Relaxed structures: CoPd3Si4

In CoPd3Si4 at 8 GPa, every Co atom was replaced by Mo or Ir. Each began in the structure of CoPd3Si4, and the atoms and the lattice relaxed at 8 GPa within its symmetry.

CoPd3Si4 (Pm), at 8 GPa, relaxed in PBE (VASP):
{"group": "Pm", "cell": {"a": 5.466, "b": 3.291, "c": 6.032, "beta": 90.38}, "sites": [["Co", "1a", 0.0068, 0, 0.8073], ["Pd", "1a", 0.51, 0, 0.6899], ["Pd", "1b", 0.4973, 0.5, 0.3051], ["Pd", "1b", 0.994, 0.5, 0.1885], ["Si", "1a", 0.1669, 0, 0.4455], ["Si", "1a", 0.6857, 0, 0.0593], ["Si", "1b", 0.2996, 0.5, 0.9156], ["Si", "1b", 0.8398, 0.5, 0.5887]]}

MoPd3Si4 (Pm), at 8 GPa, relaxed in PBE (VASP):
{"group": "Pm", "cell": {"a": 5.687, "b": 3.1, "c": 6.475, "beta": 90.27}, "sites": [["Mo", "1a", 0.01, 0, 0.8058], ["Pd", "1a", 0.5067, 0, 0.6919], ["Pd", "1b", 0.496, 0.5, 0.3029], ["Pd", "1b", 0.9943, 0.5, 0.1972], ["Si", "1a", 0.1728, 0, 0.4455], ["Si", "1a", 0.68, 0, 0.0544], ["Si", "1b", 0.3142, 0.5, 0.9457], ["Si", "1b", 0.8261, 0.5, 0.5567]]}

IrPd3Si4 (Pm), at 8 GPa, relaxed in PBE (VASP):
{"group": "Pm", "cell": {"a": 5.504, "b": 3.412, "c": 6.08, "beta": 90.25}, "sites": [["Ir", "1a", 0.0054, 0, 0.8097], ["Pd", "1a", 0.5071, 0, 0.6877], ["Pd", "1b", 0.4964, 0.5, 0.3055], ["Pd", "1b", 0.9952, 0.5, 0.1959], ["Si", "1a", 0.1729, 0, 0.4322], ["Si", "1a", 0.6794, 0, 0.0695], ["Si", "1b", 0.3122, 0.5, 0.9217], ["Si", "1b", 0.8314, 0.5, 0.5776]]}
